Tetragonal Ta2Co3Al from first principles

This crystal was built from Ti2Co3Al (P4/mmm) by replacing Ti by Ta.

How was it computed?
The geometry is from r2SCAN (VASP, 450 eV cutoff) under symmetry constraints. Single-point runs followed with PBEsol+SOC (VASP). Values from PBEsol (VASP) follow a separate relaxation.

Computing times, on virtual CPUs of a shared Intel Xeon server
Method | k-points | One run
r2SCAN (VASP) | 13×13×4 | not given
r2SCAN (GPAW) | 13×13×4 | 2.2 min on 8 CPUs
PBEsol (VASP) | 13×13×4 | not given
PBEsol+SOC (VASP) | 13×13×4 | not given
TPSS (VASP) | 13×13×4 | not given
TM (VASP) | 13×13×4 | not given
One run is the wall time to compute the 6-atom cell from scratch, at fixed geometry with those k-points, plus any analysis of its bands, orbitals and charges, which differs between methods.

The properties listed below are for a state with no moment on Co. The density of states is a broadened average over interpolated bands, and can be 20% or more from the value at the Fermi level itself.

Where are the atoms?
The crystal is tetragonal (P4/mmm). Its primitive cell in JSON:
{"lattice_angstrom": [[-2.7918, 0.0, 0.0], [0.0, -2.7918, 0.0], [0.0, 0.0, 10.0109]], "species": ["Al", "Ta", "Ta", "Co", "Co", "Co"], "fractional": [[0.0, 0.0, 0.5], [0.0, 0.0, 0.1785], [0.0, 0.0, 0.8215], [0.5, 0.5, 0.0], [0.5, 0.5, 0.3548], [0.5, 0.5, 0.6452]]}

What is known of its stability?
At 0 K, PBEsol finds no imaginary vibration at the zone centre.

What does the calculation predict?
Method | Formation energy (eV/atom) | Volume per atom (Å³) | Density of states at E_F (states/eV per atom) | Highest phonon at Γ (cm⁻¹)
r2SCAN | −0.203 | 13.00 | 0.83 | n/a
PBEsol | −0.318 | 12.86 | 0.92 | 349
PBEsol+SOC | n/a | n/a | 0.91 | n/a

It has no band gap in r2SCAN, and the states at the Fermi level are mainly Co d and Ta d. r2SCAN-L in the program VASP has no result, as it failed a test of convergence.